PbHg3S4 (I-42m)

This crystal was built from BeHg3S4 (I-42m) by replacing Be by Pb.

How was it computed?
Our DFT code relaxed the cell in HSE06, with our DFT code's soft PAW datasets, plane waves to 420 eV, Gaussian smearing of 0.02 eV. A copy was also relaxed with r2SCAN (our DFT code), the hybrid r2SCAN0+SOC (our DFT code) and the machine-learned potential MACE-MPA-0.

Computing times, on virtual CPUs of a shared AMD EPYC server
Method | k-points | One run
HSE06 (our DFT code) | 7×7×7 | 73 s on 8 CPUs
r2SCAN (our DFT code) | 7×7×7 | 93 s on 1 CPU
revTPSS (VASP) | 7×7×7 | not given
TASK (VASP) | 7×7×7 | not given
r2SCAN0+SOC (our DFT code) | 3×3×3 | 3.6 min on 4 CPUs
MACE-MPA-0 | n/a | under 1 s on 1 CPU
One run is the wall time to compute the 8-atom cell from scratch, at fixed geometry with those k-points, plus any analysis of its bands, orbitals and charges, which differs between methods. Semilocal runs correct the energies, forces and stresses of r2SCAN0+SOC (our DFT code) for a coarse k-mesh, and a single run's time leaves them out.

The formation energy's elemental references include the S8 molecule. r2SCAN0 is a global hybrid on r2SCAN. r2SCAN0 typically makes a semiconductor's gap 0.7 eV too wide.

Where are the atoms?
{"space_group": "I-42m (No. 121)", "abc_angstrom": [6.101, 6.101, 12.098], "angles": [90, 90, 90], "sites": [["Pb", "2b", 0, 0, 0.5], ["S", "8i", 0.2309, 0.2309, 0.1339], ["Hg", "2a", 0, 0, 0], ["Hg", "4d", 0, 0.5, 0.25]]}

Hg has 4 S at 2.57 to 2.58 Å; Pb has 4 S at 2.83 Å.

What does the calculation predict?
Band gap (eV): HSE06 gives 1.61, r2SCAN gives 1.17, r2SCAN0+SOC gives 2.38
Formation energy (eV/atom): HSE06 gives −0.262, r2SCAN gives −0.269, MACE-MPA-0 gives −0.163
Volume per atom (Å³): HSE06 gives 28.14, r2SCAN gives 28.16, r2SCAN0+SOC gives 27.44, MACE-MPA-0 gives 29.23
Bulk modulus (GPa): MACE-MPA-0 gives 39
Harmonic-mean electron mass (m_e): r2SCAN gives 0.818
Harmonic-mean hole mass (m_e): r2SCAN gives 1.14

In HSE06 the gap is indirect.

What is known of its stability?
At 0 K, HSE06 finds no imaginary vibration at the zone centre, though PBEsol in our DFT code finds a vibration that is very soft or unstable.